Cubic HfNb3Co8Ru4 from first principles

HfNb3Co8Ru4 was derived from TiCo2Al (Fm-3m) by replacing 75% of the Ti by Nb in an ordered pattern, then replacing Ti by Hf, then replacing Al by Ru.

Method
The geometry is from PBEsol (Quantum ESPRESSO, 45 Ry cutoff) under symmetry constraints. Single-point runs followed with the hybrid HSE06 (VASP). Values from the machine-learned potential SevenNet-l3i5 follow a separate relaxation.

Computing times, on virtual CPUs of a shared Intel Xeon server
Method | k-points | One run
PBEsol (Quantum ESPRESSO) | 6×6×6 | 4.5 min on 16 CPUs
rMS-RPBEl (VASP) | 6×6×6 | not given
r2SCAN (GPAW) | 6×6×6 | not given
HSE06 (VASP) | 6×6×6 | not given
SevenNet-l3i5 | n/a | 1 s on 1 CPU
PBEsol+DMFT (w2dynamics) | 6×6×6 | not given
One run is the wall time to compute the 16-atom cell from scratch, at fixed geometry with those k-points, plus any analysis of its bands, orbitals and charges, which differs between methods. HSE06 (VASP) takes its exact exchange from every second k-point along each axis. DMFT's k-points and times are for primitive cells, which can have fewer atoms, and one run covers its bands and all the iterations of its loop.

A machine-learned potential finds that this structure, once disturbed, distorts and gains at least 199 meV per atom. HSE06 tends to make a metal's bands too wide and its moments too large, so a GGA is often nearer to measurement. The density of states is a broadened average over interpolated bands, and can be 20% or more from the value at the Fermi level itself. The spins were started parallel, and another order may lie lower.

Properties
Property | Method and value
Formation energy (eV/atom) | PBEsol gives 0.081, SevenNet-l3i5 gives −0.037
Spin moment per atom (μB) | PBEsol gives 0.72, HSE06 gives 1.19
Volume per atom (Å³) | PBEsol gives 13.09, SevenNet-l3i5 gives 13.42
Density of states within 0.4 eV of E_F (states/eV per atom) | PBEsol gives 1.47, HSE06 gives 0.60

It has no band gap in PBEsol, and the states at the Fermi level are mainly Co d and Ru d. It has none in HSE06 either. Dynamical mean-field theory (PBEsol+DMFT in w2dynamics; U = 7.3 eV and J = 0.88 eV on Co d; U = 3 eV and J = 0.48 eV on Nb d; U = 4.7 eV and J = 0.62 eV on Ru d) describes the paramagnet at 600 K. Such results depend on U and J. The paramagnet is a metal whose quasiparticles are damped, so its mass enhancement is rough. It has a mass enhancement of 2.2 and unscreened d moments of up to 0.8 μB.

Stability
At 0 K, SevenNet-l3i5 finds it unstable against strain. In PBEsol it is unstable against its elements.

Structure
{"space_group": "Pm-3m (No. 221)", "abc_angstrom": [5.939, 5.939, 5.939], "angles": [90, 90, 90], "sites": [["Ru", "3c", 0, 0.5, 0.5], ["Ru", "1a", 0, 0, 0], ["Nb", "3d", 0, 0, 0.5], ["Hf", "1b", 0.5, 0.5, 0.5], ["Co", "8g", 0.237, 0.237, 0.237]]}